Computed properties of Li4Cl3Br (C2/m)

The starting structure is that of LiCl (Fm-3m), with 1/4 of the Cl replaced by Br in one ordered arrangement.

The geometry is from PBEsol (Quantum ESPRESSO, 70 Ry cutoff) under symmetry constraints. Single-point runs followed with G0W0@PBEsol (VASP) and r2SCAN+rVV10 (VASP). Values from the machine-learned potential MACE-MPA-0 follow a separate relaxation.

Computing times, on virtual CPUs of a shared server
Method | k-points | One run
PBEsol (Quantum ESPRESSO) | 7×7×4 | 2.6 min on 4 CPUs
r2SCAN+rVV10 (VASP) | 7×7×4 | not given
HSE06@PBE (GPAW) | 4×4×2 | not given
G0W0@PBEsol (VASP) | 3×3×2 | not given
MACE-MPA-0 | n/a | under 1 s on 1 CPU
One run is the wall time to compute the 8-atom cell from scratch, at fixed geometry with those k-points, plus any analysis of its bands, orbitals and charges, which differs between methods.

The G0W0@PBEsol gap is rough, as its k-mesh is coarse. The formation energy's elemental references include the Br2 molecule.

The crystal is monoclinic (C2/m). Its primitive cell in JSON:
{"lattice_angstrom": [[-1.822, -6.0364, -0.0002], [1.822, -6.0364, -0.0002], [0.0, 1.1012, 6.2218]], "species": ["Li", "Li", "Li", "Li", "Cl", "Cl", "Cl", "Br"], "fractional": [[0.869, 0.869, 0.6347], [0.3745, 0.3745, 0.1141], [0.131, 0.131, 0.3653], [0.6255, 0.6255, 0.8859], [0.0, 0.0, 0.0], [0.2505, 0.2505, 0.7536], [0.7495, 0.7495, 0.2464], [0.5, 0.5, 0.5]]}

At 0 K, MACE-MPA-0 finds no imaginary vibration in a supercell of 64 atoms.

Property | Method and value
Band gap (eV) | PBEsol gives 5.46, G0W0@PBEsol gives 7.99, r2SCAN+rVV10 gives 6.43
Formation energy (eV/atom) | PBEsol gives −1.834, MACE-MPA-0 gives −1.844
Volume per atom (Å³) | PBEsol gives 17.11, MACE-MPA-0 gives 18.21
Bulk modulus (GPa) | MACE-MPA-0 gives 34

In PBEsol the gap is nearly direct; the valence edge is mainly Br p; the conduction edge is mainly Li s and Cl s.